Os4AlGaO8 (F-43m)

This crystal was modelled from Fe2AlO4 (Imma) by replacing 50% of the Al by Ga in an ordered pattern, then replacing Fe by Os.

We optimised the atoms and lattice with plane-wave PBEsol in VASP, keeping the symmetry. For comparison we relaxed it with the machine-learned potential PET-OMat-S and r2SCAN (VASP).

Computing times, on virtual CPUs of a shared server
Method | k-points | One run
PBEsol (VASP) | 8×8×8 | 4.4 min on 2 CPUs
r2SCAN (VASP) | 8×8×8 | 3 min on 8 CPUs
PET-OMat-S | n/a | under 1 s on 1 CPU
One run is the wall time to compute the 14-atom cell from scratch, at fixed geometry with those k-points, plus any analysis of its bands, orbitals and charges, which differs between methods.

A machine-learned potential finds that this structure, once disturbed, distorts and gains at least 46 meV per atom. The density of states is a broadened average over interpolated bands, and can be 20% or more from the value at the Fermi level itself. PBEsol often misses the gap of magnetic compounds like this one. Bulk Os4AlGaO8 was computed with parallel spins. At its relaxed geometry under PBEsol, one antiparallel start ends within 15 meV per magnetic atom, so the true order is left open.

{"space_group": "F-43m (No. 216)", "abc_angstrom": [8.511, 8.511, 8.511], "angles": [90, 90, 90], "sites": [["O", "16e", 0.1216, 0.1216, 0.6216], ["O", "16e", 0.1188, 0.1188, 0.1188], ["Ga", "4c", 0.25, 0.25, 0.25], ["Al", "4b", 0, 0, 0.5], ["Os", "16e", 0.1266, 0.1266, 0.8734]]}

Method | Formation energy (eV/atom) | Spin moment per atom (μB) | Volume per atom (Å³) | Density of states within 0.4 eV of E_F (states/eV per atom)
PBEsol | −0.712 | 0.19 | 11.01 | 0.63
PET-OMat-S | n/a | n/a | 11.78 | n/a
r2SCAN | −0.861 | 0.15 | 11.04 | 0.44

It has no band gap in PBEsol, and the states at the Fermi level are mainly Os d.

At 0 K, PET-OMat-S finds it unstable against strain.